Relaxed structures: Pb4Sn2S3Te3

In Pb4Sn2S3Te3, one Sn atom in 6 (next to 3 S and 3 Te) was replaced by Li, Al or Ga. All runs used one cell of 36 atoms, in which the atoms and the lattice relaxed.

Pb4Sn2S3Te3 (P3m1), relaxed in r2SCAN:
{"group": "P3m1", "cell": {"a": 4.39, "c": 21.423}, "sites": [["Pb", "1a", 0, 0, 0.2606], ["Pb", "1b", "1/3", "2/3", 0.5668], ["Pb", "1c", "2/3", "1/3", 0.4139], ["Pb", "1c", "2/3", "1/3", 0.9306], ["S", "1a", 0, 0, 0.0073], ["S", "1a", 0, 0, 0.4914], ["S", "1b", "1/3", "2/3", 0.3374], ["Sn", "1a", 0, 0, 0.7488], ["Sn", "1b", "1/3", "2/3", 0.078], ["Te", "1b", "1/3", "2/3", 0.8371], ["Te", "1c", "2/3", "1/3", 0.1666], ["Te", "1c", "2/3", "1/3", 0.6614]]}

Pb4Sn2S3Te3 (P3m1), relaxed in r2SCAN+rVV10:
{"group": "P3m1", "cell": {"a": 4.365, "c": 21.273}, "sites": [["Pb", "1a", 0, 0, 0.7388], ["Pb", "1b", "1/3", "2/3", 0.4329], ["Pb", "1c", "2/3", "1/3", 0.0688], ["Pb", "1c", "2/3", "1/3", 0.5857], ["S", "1a", 0, 0, 0.5092], ["S", "1a", 0, 0, 0.9932], ["S", "1b", "1/3", "2/3", 0.663], ["Sn", "1a", 0, 0, 0.2508], ["Sn", "1b", "1/3", "2/3", 0.9217], ["Te", "1b", "1/3", "2/3", 0.1631], ["Te", "1c", "2/3", "1/3", 0.339], ["Te", "1c", "2/3", "1/3", 0.8337]]}

Pb4Sn2S3Te3 (P3m1), relaxed in HSE06:
{"group": "P3m1", "cell": {"a": 4.375, "c": 21.412}, "sites": [["Pb", "1a", 0, 0, 0.2609], ["Pb", "1b", "1/3", "2/3", 0.5679], ["Pb", "1c", "2/3", "1/3", 0.4146], ["Pb", "1c", "2/3", "1/3", 0.9308], ["S", "1a", 0, 0, 0.0064], ["S", "1a", 0, 0, 0.491], ["S", "1b", "1/3", "2/3", 0.3366], ["Sn", "1a", 0, 0, 0.7494], ["Sn", "1b", "1/3", "2/3", 0.0785], ["Te", "1b", "1/3", "2/3", 0.8365], ["Te", "1c", "2/3", "1/3", 0.1662], ["Te", "1c", "2/3", "1/3", 0.6612]]}

Pb4Sn2S3Te3 (P3m1), relaxed in B3LYP:
{"group": "P3m1", "cell": {"a": 4.469, "c": 21.896}, "sites": [["Pb", "1a", 0, 0, 0.261], ["Pb", "1b", "1/3", "2/3", 0.5678], ["Pb", "1c", "2/3", "1/3", 0.4145], ["Pb", "1c", "2/3", "1/3", 0.93], ["S", "1a", 0, 0, 0.0061], ["S", "1a", 0, 0, 0.4911], ["S", "1b", "1/3", "2/3", 0.3369], ["Sn", "1a", 0, 0, 0.749], ["Sn", "1b", "1/3", "2/3", 0.0792], ["Te", "1b", "1/3", "2/3", 0.8366], ["Te", "1c", "2/3", "1/3", 0.1673], ["Te", "1c", "2/3", "1/3", 0.6607]]}

Li substituting for Sn (next to 3 S and 3 Te) in Pb4Sn2S3Te3 (P3m1), 1 in 6, spin-polarized, relaxed in r2SCAN:
{"group": "P31m", "cell": {"a": 7.519, "c": 21.668}, "sites": [["Li", "1a", 0, 0, 0.9312], ["Pb", "1a", 0, 0, 0.4331], ["Pb", "2b", "1/3", "2/3", 0.4325], ["Pb", "3c", 0, 0.3279, 0.5866], ["Pb", "3c", 0, 0.3319, 0.0606], ["Pb", "3c", 0, 0.6592, 0.7401], ["S", "1a", 0, 0, 0.6636], ["S", "2b", "1/3", "2/3", 0.6661], ["S", "3c", 0, 0.6692, 0.511], ["S", "3c", 0, 0.6829, 0.9939], ["Sn", "2b", "1/3", "2/3", 0.9133], ["Sn", "3c", 0, 0.6659, 0.2487], ["Te", "1a", 0, 0, 0.165], ["Te", "2b", "1/3", "2/3", 0.1677], ["Te", "3c", 0, 0.3284, 0.8357], ["Te", "3c", 0, 0.3346, 0.3395]]}

Li substituting for Sn (next to 3 S and 3 Te) in Pb4Sn2S3Te3 (P3m1), 1 in 6, spin-polarized, relaxed in PBEsol:
{"group": "P31m", "cell": {"a": 7.42, "c": 21.332}, "sites": [["Li", "1a", 0, 0, 0.9293], ["Pb", "1a", 0, 0, 0.4347], ["Pb", "2b", "1/3", "2/3", 0.4349], ["Pb", "3c", 0, 0.3302, 0.589], ["Pb", "3c", 0, 0.3327, 0.0622], ["Pb", "3c", 0, 0.6599, 0.7428], ["S", "1a", 0, 0, 0.6635], ["S", "2b", "1/3", "2/3", 0.6642], ["S", "3c", 0, 0.6672, 0.5091], ["S", "3c", 0, 0.6757, 0.991], ["Sn", "2b", "1/3", "2/3", 0.918], ["Sn", "3c", 0, 0.6662, 0.249], ["Te", "1a", 0, 0, 0.163], ["Te", "2b", "1/3", "2/3", 0.1636], ["Te", "3c", 0, 0.3258, 0.8358], ["Te", "3c", 0, 0.3334, 0.3373]]}

Li substituting for Sn (next to 3 S and 3 Te) in Pb4Sn2S3Te3 (P3m1), 1 in 6, spin-polarized, relaxed in r2SCAN+rVV10:
{"group": "P31m", "cell": {"a": 7.475, "c": 21.473}, "sites": [["Li", "1a", 0, 0, 0.0703], ["Pb", "1a", 0, 0, 0.5661], ["Pb", "2b", "1/3", "2/3", 0.5663], ["Pb", "3c", 0, 0.34, 0.2582], ["Pb", "3c", 0, 0.6673, 0.9386], ["Pb", "3c", 0, 0.6703, 0.412], ["S", "1a", 0, 0, 0.3363], ["S", "2b", "1/3", "2/3", 0.3351], ["S", "3c", 0, 0.3199, 0.0077], ["S", "3c", 0, 0.3323, 0.4901], ["Sn", "2b", "1/3", "2/3", 0.0841], ["Sn", "3c", 0, 0.3339, 0.7512], ["Te", "1a", 0, 0, 0.8363], ["Te", "2b", "1/3", "2/3", 0.8345], ["Te", "3c", 0, 0.6661, 0.6618], ["Te", "3c", 0, 0.6731, 0.1641]]}

Al substituting for Sn (next to 3 S and 3 Te) in Pb4Sn2S3Te3 (P3m1), 1 in 6, relaxed in r2SCAN:
{"group": "P31m", "cell": {"a": 7.617, "c": 21.265}, "sites": [["Al", "1a", 0, 0, 0.0662], ["Pb", "1a", 0, 0, 0.5673], ["Pb", "2b", "1/3", "2/3", 0.5676], ["Pb", "3c", 0, 0.3391, 0.2621], ["Pb", "3c", 0, 0.6712, 0.4148], ["Pb", "3c", 0, 0.6769, 0.9344], ["S", "1a", 0, 0, 0.3314], ["S", "2b", "1/3", "2/3", 0.3328], ["S", "3c", 0, 0.2728, 0.0142], ["S", "3c", 0, 0.3303, 0.4878], ["Sn", "2b", "1/3", "2/3", 0.0857], ["Sn", "3c", 0, 0.3428, 0.7501], ["Te", "1a", 0, 0, 0.8432], ["Te", "2b", "1/3", "2/3", 0.8356], ["Te", "3c", 0, 0.6648, 0.6603], ["Te", "3c", 0, 0.6856, 0.1592]]}

Al substituting for Sn (next to 3 S and 3 Te) in Pb4Sn2S3Te3 (P3m1), 1 in 6, relaxed in PBEsol:
{"group": "P31m", "cell": {"a": 7.491, "c": 20.99}, "sites": [["Al", "1a", 0, 0, 0.0704], ["Pb", "1a", 0, 0, 0.5663], ["Pb", "2b", "1/3", "2/3", 0.5658], ["Pb", "3c", 0, 0.3401, 0.2596], ["Pb", "3c", 0, 0.6688, 0.9345], ["Pb", "3c", 0, 0.6704, 0.4128], ["S", "1a", 0, 0, 0.3313], ["S", "2b", "1/3", "2/3", 0.3343], ["S", "3c", 0, 0.2793, 0.016], ["S", "3c", 0, 0.333, 0.489], ["Sn", "2b", "1/3", "2/3", 0.0808], ["Sn", "3c", 0, 0.3371, 0.7501], ["Te", "1a", 0, 0, 0.8442], ["Te", "2b", "1/3", "2/3", 0.8384], ["Te", "3c", 0, 0.6661, 0.6617], ["Te", "3c", 0, 0.688, 0.1592]]}

Al substituting for Sn (next to 3 S and 3 Te) in Pb4Sn2S3Te3 (P3m1), 1 in 6, relaxed in r2SCAN+rVV10:
{"group": "P31m", "cell": {"a": 7.57, "c": 21.032}, "sites": [["Al", "1a", 0, 0, 0.9322], ["Pb", "1a", 0, 0, 0.433], ["Pb", "2b", "1/3", "2/3", 0.4336], ["Pb", "3c", 0, 0.329, 0.0653], ["Pb", "3c", 0, 0.3293, 0.5864], ["Pb", "3c", 0, 0.6605, 0.7393], ["S", "1a", 0, 0, 0.6685], ["S", "2b", "1/3", "2/3", 0.6663], ["S", "3c", 0, 0.6679, 0.5116], ["S", "3c", 0, 0.7244, 0.9849], ["Sn", "2b", "1/3", "2/3", 0.9169], ["Sn", "3c", 0, 0.661, 0.2498], ["Te", "1a", 0, 0, 0.1559], ["Te", "2b", "1/3", "2/3", 0.1631], ["Te", "3c", 0, 0.3152, 0.8404], ["Te", "3c", 0, 0.3347, 0.3391]]}

Ga substituting for Sn (next to 3 S and 3 Te) in Pb4Sn2S3Te3 (P3m1), 1 in 6, spin-polarized, relaxed in r2SCAN:
{"group": "P31m", "cell": {"a": 7.544, "c": 21.628}, "sites": [["Ga", "1a", 0, 0, 0.0847], ["Pb", "1a", 0, 0, 0.566], ["Pb", "2b", "1/3", "2/3", 0.5653], ["Pb", "3c", 0, 0.3377, 0.2586], ["Pb", "3c", 0, 0.6693, 0.4119], ["Pb", "3c", 0, 0.6706, 0.9359], ["S", "1a", 0, 0, 0.3378], ["S", "2b", "1/3", "2/3", 0.3371], ["S", "3c", 0, 0.3332, 0.4914], ["S", "3c", 0, 0.351, 0.0052], ["Sn", "2b", "1/3", "2/3", 0.08], ["Sn", "3c", 0, 0.3336, 0.7499], ["Te", "1a", 0, 0, 0.831], ["Te", "2b", "1/3", "2/3", 0.8359], ["Te", "3c", 0, 0.6675, 0.6621], ["Te", "3c", 0, 0.6695, 0.1664]]}

Ga substituting for Sn (next to 3 S and 3 Te) in Pb4Sn2S3Te3 (P3m1), 1 in 6, spin-polarized, relaxed in PBEsol:
{"group": "P31m", "cell": {"a": 7.457, "c": 21.201}, "sites": [["Ga", "1a", 0, 0, 0.0775], ["Pb", "1a", 0, 0, 0.5656], ["Pb", "2b", "1/3", "2/3", 0.5656], ["Pb", "3c", 0, 0.3389, 0.258], ["Pb", "3c", 0, 0.6668, 0.9355], ["Pb", "3c", 0, 0.6694, 0.4118], ["S", "1a", 0, 0, 0.3365], ["S", "2b", "1/3", "2/3", 0.3369], ["S", "3c", 0, 0.333, 0.4911], ["S", "3c", 0, 0.3336, 0.0079], ["Sn", "2b", "1/3", "2/3", 0.0792], ["Sn", "3c", 0, 0.3327, 0.7505], ["Te", "1a", 0, 0, 0.8367], ["Te", "2b", "1/3", "2/3", 0.8372], ["Te", "3c", 0, 0.6657, 0.6624], ["Te", "3c", 0, 0.6729, 0.1646]]}

Ga substituting for Sn (next to 3 S and 3 Te) in Pb4Sn2S3Te3 (P3m1), 1 in 6, spin-polarized, relaxed in r2SCAN+rVV10:
{"group": "P31m", "cell": {"a": 7.495, "c": 21.486}, "sites": [["Ga", "1a", 0, 0, 0.0822], ["Pb", "1a", 0, 0, 0.5657], ["Pb", "2b", "1/3", "2/3", 0.5651], ["Pb", "3c", 0, 0.3377, 0.2583], ["Pb", "3c", 0, 0.6691, 0.4117], ["Pb", "3c", 0, 0.6706, 0.9361], ["S", "1a", 0, 0, 0.3375], ["S", "2b", "1/3", "2/3", 0.3371], ["S", "3c", 0, 0.3332, 0.4913], ["S", "3c", 0, 0.3468, 0.0059], ["Sn", "2b", "1/3", "2/3", 0.0801], ["Sn", "3c", 0, 0.3339, 0.7501], ["Te", "1a", 0, 0, 0.8323], ["Te", "2b", "1/3", "2/3", 0.8362], ["Te", "3c", 0, 0.6673, 0.6623], ["Te", "3c", 0, 0.6704, 0.166]]}
